Crystal record: ScTi2N2 (Immm)

The starting structure is a calculated one from the Alexandria database (agm005960266).

How was it computed?
Our DFT code relaxed the cell in r2SCAN, with our DFT code's soft PAW datasets, plane waves to 500 eV, Gaussian smearing of 0.1 eV. A copy was also relaxed with PBEsol (our DFT code).

Computing times, on virtual CPUs of a shared AMD EPYC server
Method | k-points | One run
r2SCAN (our DFT code) | 12×12×12 | 70 s on 1 CPU
PBEsol (our DFT code) | 12×12×12 | 47 s on 1 CPU
r2SCAN-L (VASP) | 12×12×12 | not given
rSCAN (VASP) | 12×12×12 | not given
HSE06 (our DFT code) | 10×10×10 | 91 s on 6 CPUs
PBEsol+DMFT (w2dynamics) | 12×12×12 | not given
One run is the wall time to compute the 5-atom cell from scratch, at fixed geometry with those k-points, plus any analysis of its bands, orbitals and charges, which differs between methods. DMFT's k-points and times are for primitive cells, which can have fewer atoms, and one run covers its bands and all the iterations of its loop.

The plasma energy is the unscreened one, from the bands' slopes on the Fermi surface, which was sampled on a fine grid of its own, and not on the k-mesh. It is not the plasmon's energy, which is shifted by transitions between bands. Among metals that have been measured, Drude fits to optical data mostly come within 10% of such values for simple and noble metals. They are up to about 40% lower for transition metals and their compounds, and lower still for strongly correlated ones. The mean over directions is a root mean square. The resistivity is only the part that phonons cause in a perfect, ordered crystal, by the Boltzmann equation with harmonic phonons and no thermal expansion. In tests, half of 74 compounds measured 1.1 to 2 times r2SCAN's value, or 1.2 to 2.1 times PBEsol's, in part from their defects. A quarter measured more, carbides often several times as much, and a few about a third less than was computed. The mean over directions is the inverse of the mean conductivity, and is near a polycrystal's value.

Where are the atoms?
Orthorhombic, Immm (No. 71), with a = 3.113 Å, b = 4.126 Å, c = 9.601 Å
N 4j (1/2, 0, 0.168)
Sc 2a (0, 0, 0)
Ti 4i (0, 0, 0.311)

What does the calculation predict?
Property | Method and value
Formation energy (eV/atom) | r2SCAN gives −1.711, PBEsol gives −1.692
Volume per atom (Å³) | r2SCAN gives 12.33, PBEsol gives 12.08
Resistivity from phonons at 300 K (mean over directions), in μΩ cm | r2SCAN gives 27.1, PBEsol gives 21.3
Drude plasma energy (mean over directions), in eV | r2SCAN gives 3.98, PBEsol gives 4.02

It has no band gap in r2SCAN, and the states at the Fermi level are mainly Ti d. It has none in HSE06 either. Dynamical mean-field theory (PBEsol+DMFT in w2dynamics; U = 4.6 eV and J = 0.57 eV on Ti d; a static U of 6 eV on N p) describes the paramagnet at 600 K. Such results depend on U and J, and some true Mott insulators stay metals. The paramagnet is a Fermi liquid. It has a mass enhancement of 1.1 and no large unscreened d moment.

What is known of its stability?
At 0 K, r2SCAN finds no imaginary vibration in a supercell of 320 atoms.